Relaxed structures: Fe

In pure Fe, one Fe atom in 32 was replaced by Cr, Cu or Mo. All runs used one cell of 32 atoms, in which the atoms and the lattice relaxed.

Mo substituting for Fe in Fe (Im-3m), 1 in 32, spin-polarized, relaxed in PBE (Quantum ESPRESSO) (doubtful):
{"group": "Fm-3m", "cell": {"a": 11.395}, "sites": [["Fe", "4b", 0, 0, 0.5], ["Fe", "8c", 0.25, 0.25, 0.25], ["Fe", "24d", 0, 0.25, 0.25], ["Fe", "24e", 0, 0, 0.251], ["Fe", "32f", 0.1246, 0.1246, 0.3754], ["Fe", "32f", 0.1264, 0.1264, 0.1264], ["Mo", "4a", 0, 0, 0]]}
